Relaxed structures: MoB2

The amount of N in MoB2 was varied, by putting it in place of one B atom in cells of 54, 24 and 12 atoms. In each cell the atoms and the lattice relaxed.

MoB2 (P6/mmm), relaxed in vdW-DF3-opt2 (Quantum ESPRESSO):
{"group": "P6/mmm", "cell": {"a": 3.016, "c": 3.327}, "sites": [["B", "2d", "1/3", "2/3", 0.5], ["Mo", "1a", 0, 0, 0]]}

MoB2 (P6/mmm), relaxed in r2SCAN+rVV10 (VASP):
{"group": "P6/mmm", "cell": {"a": 3.019, "c": 3.317}, "sites": [["B", "2d", "1/3", "2/3", 0.5], ["Mo", "1a", 0, 0, 0]]}

MoB2 (P6/mmm), relaxed in LDA (SIESTA):
{"group": "P6/mmm", "cell": {"a": 3.011, "c": 3.261}, "sites": [["B", "2d", "1/3", "2/3", 0.5], ["Mo", "1a", 0, 0, 0]]}

N substituting for B in MoB2 (P6/mmm), 2.78% N, relaxed in r2SCAN (our DFT code):
{"group": "R3m", "cell": {"a": 9.125, "c": 19.74}, "sites": [["B", "3a", 0, 0, 0.1392], ["B", "3a", 0, 0, 0.3039], ["B", "3a", 0, 0, 0.4754], ["B", "3a", 0, 0, 0.6407], ["B", "3a", 0, 0, 0.803], ["B", "9b", 0.1977, 0.0988, 0.9717], ["B", "9b", 0.2172, 0.1086, 0.4724], ["B", "9b", 0.2196, 0.4392, 0.9716], ["B", "9b", 0.2204, 0.4408, 0.4708], ["B", "9b", 0.221, 0.442, 0.3067], ["B", "9b", 0.222, 0.444, 0.8062], ["B", "18c", 0.0008, 0.3215, 0.9719], ["B", "18c", 0.0015, 0.3297, 0.4724], ["Mo", "9b", 0.0986, 0.5493, 0.7342], ["Mo", "9b", 0.1021, 0.551, 0.5428], ["Mo", "9b", 0.108, 0.216, 0.5585], ["Mo", "9b", 0.109, 0.5545, 0.891], ["Mo", "9b", 0.1104, 0.2208, 0.7214], ["Mo", "9b", 0.111, 0.5555, 0.052], ["N", "3a", 0, 0, 0.974]]}

N substituting for B in MoB2 (P6/mmm), 2.78% N, relaxed in PBEsol (our DFT code):
{"group": "R3m", "cell": {"a": 9.097, "c": 19.596}, "sites": [["B", "3a", 0, 0, 0.1391], ["B", "3a", 0, 0, 0.3041], ["B", "3a", 0, 0, 0.4751], ["B", "3a", 0, 0, 0.6403], ["B", "3a", 0, 0, 0.8028], ["B", "9b", 0.1971, 0.0986, 0.9717], ["B", "9b", 0.2177, 0.1089, 0.4725], ["B", "9b", 0.2198, 0.4397, 0.9717], ["B", "9b", 0.2208, 0.4416, 0.4708], ["B", "9b", 0.2211, 0.4422, 0.3064], ["B", "9b", 0.2221, 0.4442, 0.8062], ["B", "18c", 0.0006, 0.3223, 0.972], ["B", "18c", 0.0013, 0.3301, 0.4724], ["Mo", "9b", 0.0988, 0.5494, 0.7331], ["Mo", "9b", 0.1025, 0.5513, 0.5442], ["Mo", "9b", 0.1089, 0.5545, 0.8907], ["Mo", "9b", 0.1093, 0.2187, 0.5578], ["Mo", "9b", 0.111, 0.2219, 0.3861], ["Mo", "9b", 0.1111, 0.2222, 0.7213], ["N", "3a", 0, 0, 0.9743]]}

N substituting for B in MoB2 (P6/mmm), 2.78% N, relaxed in vdW-DF3-opt2 (Quantum ESPRESSO):
{"group": "R3m", "cell": {"a": 9.083, "c": 19.907}, "sites": [["B", "3a", 0, 0, 0.1394], ["B", "3a", 0, 0, 0.3044], ["B", "3a", 0, 0, 0.4748], ["B", "3a", 0, 0, 0.64], ["B", "3a", 0, 0, 0.8028], ["B", "9b", 0.1981, 0.0991, 0.9715], ["B", "9b", 0.2178, 0.1089, 0.4723], ["B", "9b", 0.2198, 0.4397, 0.972], ["B", "9b", 0.2207, 0.4414, 0.4708], ["B", "9b", 0.2212, 0.4425, 0.3064], ["B", "9b", 0.2222, 0.4443, 0.8064], ["B", "18c", 0.0005, 0.3224, 0.972], ["B", "18c", 0.0011, 0.3299, 0.4724], ["Mo", "9b", 0.0995, 0.5497, 0.7327], ["Mo", "9b", 0.1028, 0.5514, 0.5444], ["Mo", "9b", 0.1093, 0.2186, 0.5575], ["Mo", "9b", 0.1094, 0.5547, 0.891], ["Mo", "9b", 0.1106, 0.5553, 0.0526], ["Mo", "9b", 0.111, 0.5555, 0.3885], ["N", "3a", 0, 0, 0.9746]]}

N substituting for B in MoB2 (P6/mmm), 2.78% N, relaxed in HSE06 (our DFT code):
{"group": "R3m", "cell": {"a": 9.126, "c": 19.464}, "sites": [["B", "3a", 0, 0, 0.1401], ["B", "3a", 0, 0, 0.3038], ["B", "3a", 0, 0, 0.4759], ["B", "3a", 0, 0, 0.6405], ["B", "3a", 0, 0, 0.8018], ["B", "9b", 0.1954, 0.0977, 0.9716], ["B", "9b", 0.2176, 0.1088, 0.4724], ["B", "9b", 0.2196, 0.4391, 0.9717], ["B", "9b", 0.2204, 0.4408, 0.4704], ["B", "9b", 0.2207, 0.4414, 0.3068], ["B", "9b", 0.2217, 0.4434, 0.8064], ["B", "18c", 0.0012, 0.3205, 0.9718], ["B", "18c", 0.0015, 0.3299, 0.4725], ["Mo", "9b", 0.0994, 0.5497, 0.7351], ["Mo", "9b", 0.1033, 0.5517, 0.5421], ["Mo", "9b", 0.1074, 0.2149, 0.5586], ["Mo", "9b", 0.1083, 0.5541, 0.8919], ["Mo", "9b", 0.11, 0.2199, 0.7197], ["Mo", "9b", 0.1106, 0.2211, 0.3858], ["N", "3a", 0, 0, 0.9744]]}

N substituting for B in MoB2 (P6/mmm), 6.25% N, relaxed in r2SCAN (our DFT code):
{"group": "P3m1", "cell": {"a": 6.014, "c": 6.856}, "sites": [["B", "1a", 0, 0, 0.7559], ["B", "1c", "2/3", "1/3", 0.2552], ["B", "1c", "2/3", "1/3", 0.7778], ["B", "3d", 0.0094, 0.5047, 0.7516], ["B", "3d", 0.1464, 0.2927, 0.2359], ["B", "3d", 0.1681, 0.3362, 0.7488], ["B", "3d", 0.5028, 0.0055, 0.2417], ["Mo", "1b", "1/3", "2/3", 0.4319], ["Mo", "1b", "1/3", "2/3", 0.975], ["Mo", "3d", 0.3332, 0.1666, 0.9884], ["Mo", "3d", 0.354, 0.177, 0.5432], ["N", "1a", 0, 0, 0.3284]]}

N substituting for B in MoB2 (P6/mmm), 6.25% N, relaxed in PBEsol (our DFT code):
{"group": "P3m1", "cell": {"a": 5.989, "c": 6.753}, "sites": [["B", "1a", 0, 0, 0.7537], ["B", "1c", "2/3", "1/3", 0.2546], ["B", "1c", "2/3", "1/3", 0.7705], ["B", "3d", 0.0084, 0.5042, 0.7517], ["B", "3d", 0.1489, 0.2977, 0.2402], ["B", "3d", 0.1676, 0.3352, 0.7481], ["B", "3d", 0.5016, 0.0031, 0.2455], ["Mo", "1b", "1/3", "2/3", 0.4589], ["Mo", "1b", "1/3", "2/3", 0.9838], ["Mo", "3d", 0.3367, 0.1683, 0.9869], ["Mo", "3d", 0.354, 0.177, 0.5321], ["N", "1a", 0, 0, 0.3183]]}

N substituting for B in MoB2 (P6/mmm), 6.25% N, relaxed in vdW-DF3-opt2 (Quantum ESPRESSO):
{"group": "P3m1", "cell": {"a": 5.982, "c": 6.867}, "sites": [["B", "1a", 0, 0, 0.7544], ["B", "1c", "2/3", "1/3", 0.2561], ["B", "1c", "2/3", "1/3", 0.7729], ["B", "3d", 0.008, 0.504, 0.7518], ["B", "3d", 0.1484, 0.2968, 0.2384], ["B", "3d", 0.1677, 0.3354, 0.7477], ["B", "3d", 0.502, 0.0039, 0.2441], ["Mo", "1b", "1/3", "2/3", 0.4516], ["Mo", "1b", "1/3", "2/3", 0.9799], ["Mo", "3d", 0.3339, 0.167, 0.9893], ["Mo", "3d", 0.3552, 0.1776, 0.5327], ["N", "1a", 0, 0, 0.3261]]}

N substituting for B in MoB2 (P6/mmm), 6.25% N, relaxed in HSE06 (our DFT code):
{"group": "P3m1", "cell": {"a": 5.986, "c": 6.816}, "sites": [["B", "1a", 0, 0, 0.7537], ["B", "1c", "2/3", "1/3", 0.2537], ["B", "1c", "2/3", "1/3", 0.7808], ["B", "3d", 0.0094, 0.5047, 0.7512], ["B", "3d", 0.1434, 0.2869, 0.2364], ["B", "3d", 0.1681, 0.3361, 0.7484], ["B", "3d", 0.5025, 0.005, 0.2409], ["Mo", "1b", "1/3", "2/3", 0.4301], ["Mo", "1b", "1/3", "2/3", 0.9732], ["Mo", "3d", 0.33, 0.165, 0.9889], ["Mo", "3d", 0.3564, 0.1782, 0.5418], ["N", "1a", 0, 0, 0.3389]]}

N substituting for B in MoB2 (P6/mmm), 12.5% N, relaxed in r2SCAN (our DFT code):
12
Lattice="-2.9481 0 -3.1468 2.9481 0 -3.1468 2.9481 -6.0199 0" pbc="T T T"
B 1.52 -4.911 -4.72
N 2.948 -4.77 -4.72
B 0 -1.929 -4.72
B 1.471 -0.991 -4.72
Mo -1.474 -2.627 -3.147
Mo 1.474 -2.627 -3.147
Mo 0 -0.145 -3.059
B 1.428 -4.911 -1.573
B 2.948 -4.081 -1.573
B 0 -1.972 -1.573
B 1.478 -0.991 -1.573
Mo 0 -0.145 -0.088

N substituting for B in MoB2 (P6/mmm), 12.5% N, relaxed in PBEsol (our DFT code):
12
Lattice="-2.9548 0 -3.1402 2.9548 0 -3.1402 2.9548 -5.8632 0" pbc="T T T"
B 1.524 -4.77 -4.71
N 2.955 -4.636 -4.71
B 0 -1.908 -4.71
B 1.468 -0.962 -4.71
Mo -1.477 -2.613 -3.14
Mo 1.477 -2.613 -3.14
Mo 0 -0.123 -3.035
B 1.431 -4.77 -1.57
B 2.955 -3.907 -1.57
B 0 -1.928 -1.57
B 1.487 -0.962 -1.57
Mo 0 -0.123 -0.105

N substituting for B in MoB2 (P6/mmm), 12.5% N, relaxed in vdW-DF3-opt2 (Quantum ESPRESSO):
12
Lattice="-2.9555 0 -3.1505 2.9555 0 -3.1505 2.9555 -5.9419 0" pbc="T T T"
B 1.521 -4.813 -4.726
N 2.955 -4.714 -4.726
B 0 -1.917 -4.726
B 1.472 -0.985 -4.726
Mo -1.478 -2.641 -3.15
Mo 1.478 -2.641 -3.15
Mo 0 -0.136 -3.047
B 1.435 -4.813 -1.575
B 2.955 -3.972 -1.575
B 0 -1.957 -1.575
B 1.484 -0.985 -1.575
Mo 0 -0.136 -0.104

N substituting for B in MoB2 (P6/mmm), 12.5% N, relaxed in r2SCAN+rVV10 (VASP):
12
Lattice="-2.9499 0 -3.1474 2.9499 0 -3.1474 2.9499 -5.987 0" pbc="T T T"
B 1.52 -4.878 -4.721
N 2.95 -4.737 -4.721
B 0 -1.925 -4.721
B 1.47 -0.986 -4.721
Mo -1.475 -2.627 -3.147
Mo 1.475 -2.627 -3.147
Mo 0 -0.141 -3.055
B 1.43 -4.878 -1.574
B 2.95 -4.042 -1.574
B 0 -1.966 -1.574
B 1.48 -0.986 -1.574
Mo 0 -0.141 -0.093

N substituting for B in MoB2 (P6/mmm), 12.5% N, relaxed in HSE06 (our DFT code):
12
Lattice="-2.9474 0 -3.1183 2.9474 0 -3.1183 2.9474 -5.9948 0" pbc="T T T"
B 1.523 -4.866 -4.677
N 2.947 -4.768 -4.677
B 0 -1.934 -4.677
B 1.475 -0.985 -4.677
Mo 2.947 -0.156 -3.182
Mo -1.474 -2.607 -3.118
Mo 1.474 -2.607 -3.118
Mo 0 -0.156 -3.054
B 1.424 -4.866 -1.559
B 2.947 -4.06 -1.559
B 0 -1.985 -1.559
B 1.473 -0.985 -1.559

N substituting for B in MoB2 (P6/mmm), 12.5% N, relaxed in LDA (SIESTA):
12
Lattice="-2.9507 0 -3.1317 2.9507 0 -3.1317 2.9507 -5.8031 0" pbc="T T T"
B 1.52 -4.725 -4.698
N 2.951 -4.586 -4.698
B 0 -1.893 -4.698
B 1.465 -0.949 -4.698
Mo -1.475 -2.598 -3.132
Mo 1.475 -2.598 -3.132
Mo 0 -0.111 -3.019
B 1.431 -4.725 -1.566
B 2.951 -3.858 -1.566
B 0 -1.914 -1.566
B 1.485 -0.949 -1.566
Mo 0 -0.111 -0.113
